Relaxed structures: In2PSb

Films of In2PSb with (11-20) faces were cut to different thicknesses. Each has the bulk's composition, and bare surfaces. Indices refer to the conventional cell of the ordered crystal (R3m). On the cubic axes of the simpler crystal in which P and Sb aren't told apart, (11-20) is of the type {110}. The in-plane lattice was held at the bulk's, and all atoms relaxed.

The (11-20) surface of In2PSb (R3m), 4.4 Å film, relaxed in PBE (GPAW):
8
Lattice="7.7181 0 0 -2.549 7.2473 0 0 0 15.2247" pbc="T T F"
Sb -1.078 6.207 6.013
P 4.071 2.581 6.46
In 3.726 0.177 7.272
In 6.187 3.718 7.315
In 7.461 0.094 7.909
In 2.451 3.801 7.953
P 2.796 6.204 8.765
Sb 0.197 2.584 9.212

The (11-20) surface of In2PSb (R3m), 6.7 Å film, relaxed in PBE (GPAW):
12
Lattice="7.7181 0 0 -2.549 7.2473 0 0 0 17.4495" pbc="T T F"
Sb -1.306 6.419 6.09
P 3.866 2.685 6.43
In 6.156 3.709 6.83
In 3.769 0.177 6.984
Sb 0.211 2.587 8.725
In 2.922 3.539 8.725
P 2.77 6.209 8.725
In -2.425 6.981 8.725
In 3.769 0.177 10.466
In 6.156 3.709 10.619
P 3.866 2.685 11.019
Sb -1.306 6.419 11.359
